Relaxed structures: Ga8P3Sb5

In Ga8P3Sb5, every Ga atom was replaced by Al or In. Each began in the structure of Ga8P3Sb5, and the atoms and the lattice relaxed within its symmetry.

Ga8P3Sb5 (P3m1), relaxed in BEEF-vdW (VASP):
{"group": "P3m1", "cell": {"a": 4.218, "c": 27.896}, "sites": [["Ga", "1b", "1/3", "2/3", 0.0043], ["Ga", "1b", "1/3", "2/3", 0.2492], ["Ga", "1b", "1/3", "2/3", 0.4941], ["Ga", "1b", "1/3", "2/3", 0.7595], ["Ga", "1c", "2/3", "1/3", 0.116], ["Ga", "1c", "2/3", "1/3", 0.361], ["Ga", "1c", "2/3", "1/3", 0.6268], ["Ga", "1c", "2/3", "1/3", 0.8924], ["P", "1b", "1/3", "2/3", 0.0909], ["P", "1b", "1/3", "2/3", 0.3356], ["P", "1c", "2/3", "1/3", 0.9784], ["Sb", "1b", "1/3", "2/3", 0.5909], ["Sb", "1b", "1/3", "2/3", 0.8558], ["Sb", "1c", "2/3", "1/3", 0.2131], ["Sb", "1c", "2/3", "1/3", 0.4585], ["Sb", "1c", "2/3", "1/3", 0.7233]]}

Al8P3Sb5 (P3m1), relaxed in PBEsol (VASP):
{"group": "P3m1", "cell": {"a": 4.162, "c": 27.482}, "sites": [["Al", "1b", "1/3", "2/3", 0.0047], ["Al", "1b", "1/3", "2/3", 0.2493], ["Al", "1b", "1/3", "2/3", 0.4933], ["Al", "1b", "1/3", "2/3", 0.7601], ["Al", "1c", "2/3", "1/3", 0.115], ["Al", "1c", "2/3", "1/3", 0.3595], ["Al", "1c", "2/3", "1/3", 0.6267], ["Al", "1c", "2/3", "1/3", 0.8939], ["P", "1b", "1/3", "2/3", 0.0915], ["P", "1b", "1/3", "2/3", 0.336], ["P", "1c", "2/3", "1/3", 0.9805], ["Sb", "1b", "1/3", "2/3", 0.5901], ["Sb", "1b", "1/3", "2/3", 0.8568], ["Sb", "1c", "2/3", "1/3", 0.2121], ["Sb", "1c", "2/3", "1/3", 0.4567], ["Sb", "1c", "2/3", "1/3", 0.7235]]}

Al8P3Sb5 (P3m1), relaxed in BEEF-vdW (VASP):
{"group": "P3m1", "cell": {"a": 4.205, "c": 27.836}, "sites": [["Al", "1b", "1/3", "2/3", 0.0048], ["Al", "1b", "1/3", "2/3", 0.2494], ["Al", "1b", "1/3", "2/3", 0.4934], ["Al", "1b", "1/3", "2/3", 0.76], ["Al", "1c", "2/3", "1/3", 0.1153], ["Al", "1c", "2/3", "1/3", 0.3598], ["Al", "1c", "2/3", "1/3", 0.6267], ["Al", "1c", "2/3", "1/3", 0.8938], ["P", "1b", "1/3", "2/3", 0.0911], ["P", "1b", "1/3", "2/3", 0.3356], ["P", "1c", "2/3", "1/3", 0.98], ["Sb", "1b", "1/3", "2/3", 0.5902], ["Sb", "1b", "1/3", "2/3", 0.8568], ["Sb", "1c", "2/3", "1/3", 0.2123], ["Sb", "1c", "2/3", "1/3", 0.4569], ["Sb", "1c", "2/3", "1/3", 0.7235]]}

In8P3Sb5 (P3m1), relaxed in PBEsol (VASP):
{"group": "P3m1", "cell": {"a": 4.431, "c": 29.188}, "sites": [["In", "1b", "1/3", "2/3", 0.0039], ["In", "1b", "1/3", "2/3", 0.2489], ["In", "1b", "1/3", "2/3", 0.4941], ["In", "1b", "1/3", "2/3", 0.7594], ["In", "1c", "2/3", "1/3", 0.1158], ["In", "1c", "2/3", "1/3", 0.3608], ["In", "1c", "2/3", "1/3", 0.6268], ["In", "1c", "2/3", "1/3", 0.8921], ["P", "1b", "1/3", "2/3", 0.0919], ["P", "1b", "1/3", "2/3", 0.3367], ["P", "1c", "2/3", "1/3", 0.9794], ["Sb", "1b", "1/3", "2/3", 0.5905], ["Sb", "1b", "1/3", "2/3", 0.8554], ["Sb", "1c", "2/3", "1/3", 0.2128], ["Sb", "1c", "2/3", "1/3", 0.4581], ["Sb", "1c", "2/3", "1/3", 0.723]]}

In8P3Sb5 (P3m1), relaxed in BEEF-vdW (VASP):
{"group": "P3m1", "cell": {"a": 4.532, "c": 29.91}, "sites": [["In", "1b", "1/3", "2/3", 0.0041], ["In", "1b", "1/3", "2/3", 0.2488], ["In", "1b", "1/3", "2/3", 0.494], ["In", "1b", "1/3", "2/3", 0.7597], ["In", "1c", "2/3", "1/3", 0.1158], ["In", "1c", "2/3", "1/3", 0.3608], ["In", "1c", "2/3", "1/3", 0.6269], ["In", "1c", "2/3", "1/3", 0.8924], ["P", "1b", "1/3", "2/3", 0.0915], ["P", "1b", "1/3", "2/3", 0.3362], ["P", "1c", "2/3", "1/3", 0.9792], ["Sb", "1b", "1/3", "2/3", 0.5906], ["Sb", "1b", "1/3", "2/3", 0.8557], ["Sb", "1c", "2/3", "1/3", 0.2128], ["Sb", "1c", "2/3", "1/3", 0.4581], ["Sb", "1c", "2/3", "1/3", 0.7232]]}

Al8P3Sb5 (P3m1), held on the lattice of Ga8P3Sb5, relaxed in r2SCAN (VASP):
{"group": "P3m1", "cell": {"a": 4.147, "c": 27.4}, "sites": [["Al", "1b", "1/3", "2/3", 0.0047], ["Al", "1b", "1/3", "2/3", 0.2496], ["Al", "1b", "1/3", "2/3", 0.4936], ["Al", "1b", "1/3", "2/3", 0.7598], ["Al", "1c", "2/3", "1/3", 0.1154], ["Al", "1c", "2/3", "1/3", 0.36], ["Al", "1c", "2/3", "1/3", 0.6267], ["Al", "1c", "2/3", "1/3", 0.8935], ["P", "1b", "1/3", "2/3", 0.0913], ["P", "1b", "1/3", "2/3", 0.3361], ["P", "1c", "2/3", "1/3", 0.98], ["Sb", "1b", "1/3", "2/3", 0.5902], ["Sb", "1b", "1/3", "2/3", 0.8564], ["Sb", "1c", "2/3", "1/3", 0.2123], ["Sb", "1c", "2/3", "1/3", 0.457], ["Sb", "1c", "2/3", "1/3", 0.7233]]}

Al8P3Sb5 (P3m1), held on the lattice of Ga8P3Sb5, relaxed in PBEsol (VASP):
{"group": "P3m1", "cell": {"a": 4.133, "c": 27.295}, "sites": [["Al", "1b", "1/3", "2/3", 0.0047], ["Al", "1b", "1/3", "2/3", 0.2493], ["Al", "1b", "1/3", "2/3", 0.4933], ["Al", "1b", "1/3", "2/3", 0.7602], ["Al", "1c", "2/3", "1/3", 0.1149], ["Al", "1c", "2/3", "1/3", 0.3593], ["Al", "1c", "2/3", "1/3", 0.6268], ["Al", "1c", "2/3", "1/3", 0.8941], ["P", "1b", "1/3", "2/3", 0.0916], ["P", "1b", "1/3", "2/3", 0.3361], ["P", "1c", "2/3", "1/3", 0.9808], ["Sb", "1b", "1/3", "2/3", 0.59], ["Sb", "1b", "1/3", "2/3", 0.8568], ["Sb", "1c", "2/3", "1/3", 0.2119], ["Sb", "1c", "2/3", "1/3", 0.4564], ["Sb", "1c", "2/3", "1/3", 0.7234]]}

Al8P3Sb5 (P3m1), held on the lattice of Ga8P3Sb5, relaxed in BEEF-vdW (VASP):
{"group": "P3m1", "cell": {"a": 4.218, "c": 27.896}, "sites": [["Al", "1b", "1/3", "2/3", 0.0048], ["Al", "1b", "1/3", "2/3", 0.2493], ["Al", "1b", "1/3", "2/3", 0.4934], ["Al", "1b", "1/3", "2/3", 0.76], ["Al", "1c", "2/3", "1/3", 0.1154], ["Al", "1c", "2/3", "1/3", 0.3598], ["Al", "1c", "2/3", "1/3", 0.6267], ["Al", "1c", "2/3", "1/3", 0.8937], ["P", "1b", "1/3", "2/3", 0.091], ["P", "1b", "1/3", "2/3", 0.3355], ["P", "1c", "2/3", "1/3", 0.9799], ["Sb", "1b", "1/3", "2/3", 0.5903], ["Sb", "1b", "1/3", "2/3", 0.8568], ["Sb", "1c", "2/3", "1/3", 0.2124], ["Sb", "1c", "2/3", "1/3", 0.457], ["Sb", "1c", "2/3", "1/3", 0.7236]]}
